Crystal record: Sr2Tl2NP (Pmmm)

The starting structure is that of LiSrN (P4_2/mmc), with Li replaced by Tl and half of the N replaced by P in one ordered arrangement.

How was it computed?
Structure relaxed by r2SCAN in the program VASP. Relaxed separately: PBEsol (VASP) and the machine-learned potential PET-OMat-S.

Computing times, on virtual CPUs of a shared server
Method | k-points | One run
r2SCAN (VASP) | 9×8×5 | not given
r2SCAN (GPAW) | 9×8×5 | 6.3 min on 8 CPUs
PBEsol (VASP) | 9×8×5 | not given
LAK (VASP) | 9×8×5 | not given
PET-OMat-S | n/a | under 1 s on 1 CPU
One run is the wall time to compute the 6-atom cell from scratch, at fixed geometry with those k-points, plus any analysis of its bands, orbitals and charges, which differs between methods.

A machine-learned potential finds that this structure, once disturbed, distorts and gains at least 243 meV per atom. The density of states is a broadened average over interpolated bands, and can be 20% or more from the value at the Fermi level itself. The formation energy's elemental references include orthorhombic P. The k-mesh alone can make changes of about 3% in the density of states, so its trend here is hardly resolved.

Where are the atoms?
{"space_group": "Pmmm (No. 47)", "abc_angstrom": [4.543, 4.987, 7.438], "angles": [90, 90, 90], "sites": [["N", "1e", 0, 0.5, 0], ["P", "1d", 0.5, 0, 0.5], ["Sr", "2q", 0, 0, 0.227], ["Tl", "1h", 0.5, 0.5, 0.5], ["Tl", "1f", 0.5, 0.5, 0]]}

What is known of its stability?
At 0 K, PET-OMat-S finds it unstable, with imaginary vibration at the zone centre (down to 167i cm⁻¹).

What does the calculation predict?
Property | r2SCAN | PBEsol | PET-OMat-S
Formation energy (eV/atom) | −0.180 | −0.124 | −0.079
Volume per atom (Å³) | 28.08 | 27.20 | 29.25
Density of states at E_F (states/eV per atom) | 0.46 | 0.50 | n/a

It has no band gap in r2SCAN.